Relaxed structures: Ba2Mo2NO5

In Ba2Mo2NO5, every N atom was replaced by C or P. Each began in the structure of Ba2Mo2NO5, and the atoms and the lattice relaxed within its symmetry.

Ba2Mo2NO5 (P4/mmm), unstable to distortion according to a learned potential, relaxed in MS-PBEl (VASP):
{"group": "P4/mmm", "cell": {"a": 4.053, "c": 8.125}, "sites": [["Ba", "1a", 0, 0, 0], ["Ba", "1b", 0, 0, 0.5], ["Mo", "2h", 0.5, 0.5, 0.2629], ["N", "1d", 0.5, 0.5, 0.5], ["O", "1c", 0.5, 0.5, 0], ["O", "4i", 0, 0.5, 0.2523]]}

Ba2Mo2NO5 (P4/mmm), unstable to distortion according to a learned potential, relaxed in HSE12s (our DFT code):
{"group": "P4/mmm", "cell": {"a": 3.998, "c": 8.005}, "sites": [["Ba", "1a", 0, 0, 0], ["Ba", "1b", 0, 0, 0.5], ["Mo", "2h", 0.5, 0.5, 0.2632], ["N", "1d", 0.5, 0.5, 0.5], ["O", "1c", 0.5, 0.5, 0], ["O", "4i", 0, 0.5, 0.2527]]}

Ba2Mo2CO5 (P4/mmm), relaxed in PBEsol (our DFT code):
{"group": "P4/mmm", "cell": {"a": 4.001, "c": 8.21}, "sites": [["Ba", "1a", 0, 0, 0], ["Ba", "1b", 0, 0, 0.5], ["C", "1d", 0.5, 0.5, 0.5], ["Mo", "2h", 0.5, 0.5, 0.2623], ["O", "1c", 0.5, 0.5, 0], ["O", "4i", 0, 0.5, 0.2491]]}

Ba2Mo2CO5 (P4/mmm), relaxed in MS-PBEl (VASP):
{"group": "P4/mmm", "cell": {"a": 4.046, "c": 8.314}, "sites": [["Ba", "1a", 0, 0, 0], ["Ba", "1b", 0, 0, 0.5], ["C", "1d", 0.5, 0.5, 0.5], ["Mo", "2h", 0.5, 0.5, 0.264], ["O", "1c", 0.5, 0.5, 0], ["O", "4i", 0, 0.5, 0.2506]]}

Ba2Mo2CO5 (P4/mmm), relaxed in HSE06 (our DFT code):
{"group": "P4/mmm", "cell": {"a": 3.999, "c": 8.263}, "sites": [["Ba", "1a", 0, 0, 0], ["Ba", "1b", 0, 0, 0.5], ["C", "1d", 0.5, 0.5, 0.5], ["Mo", "2h", 0.5, 0.5, 0.2655], ["O", "1c", 0.5, 0.5, 0], ["O", "4i", 0, 0.5, 0.2519]]}

Ba2Mo2CO5 (P4/mmm), relaxed in HSE12s (our DFT code):
{"group": "P4/mmm", "cell": {"a": 3.988, "c": 8.217}, "sites": [["Ba", "1a", 0, 0, 0], ["Ba", "1b", 0, 0, 0.5], ["C", "1d", 0.5, 0.5, 0.5], ["Mo", "2h", 0.5, 0.5, 0.2652], ["O", "1c", 0.5, 0.5, 0], ["O", "4i", 0, 0.5, 0.2518]]}

Ba2Mo2PO5 (P4/mmm), unstable to distortion according to a learned potential, relaxed in PBEsol (our DFT code):
{"group": "P4/mmm", "cell": {"a": 4.059, "c": 8.707}, "sites": [["Ba", "1a", 0, 0, 0], ["Ba", "1b", 0, 0, 0.5], ["Mo", "2h", 0.5, 0.5, 0.2352], ["O", "1c", 0.5, 0.5, 0], ["O", "4i", 0, 0.5, 0.2267], ["P", "1d", 0.5, 0.5, 0.5]]}

Ba2Mo2PO5 (P4/mmm), unstable to distortion according to a learned potential, relaxed in MS-PBEl (VASP):
{"group": "P4/mmm", "cell": {"a": 4.107, "c": 8.804}, "sites": [["Ba", "1a", 0, 0, 0], ["Ba", "1b", 0, 0, 0.5], ["Mo", "2h", 0.5, 0.5, 0.236], ["O", "1c", 0.5, 0.5, 0], ["O", "4i", 0, 0.5, 0.227], ["P", "1d", 0.5, 0.5, 0.5]]}

Ba2Mo2PO5 (P4/mmm), unstable to distortion according to a learned potential, relaxed in HSE06 (our DFT code):
{"group": "P4/mmm", "cell": {"a": 4.064, "c": 8.713}, "sites": [["Ba", "1a", 0, 0, 0], ["Ba", "1b", 0, 0, 0.5], ["Mo", "2h", 0.5, 0.5, 0.2373], ["O", "1c", 0.5, 0.5, 0], ["O", "4i", 0, 0.5, 0.2281], ["P", "1d", 0.5, 0.5, 0.5]]}

Ba2Mo2PO5 (P4/mmm), unstable to distortion according to a learned potential, relaxed in HSE12s (our DFT code):
{"group": "P4/mmm", "cell": {"a": 4.049, "c": 8.68}, "sites": [["Ba", "1a", 0, 0, 0], ["Ba", "1b", 0, 0, 0.5], ["Mo", "2h", 0.5, 0.5, 0.2375], ["O", "1c", 0.5, 0.5, 0], ["O", "4i", 0, 0.5, 0.2283], ["P", "1d", 0.5, 0.5, 0.5]]}
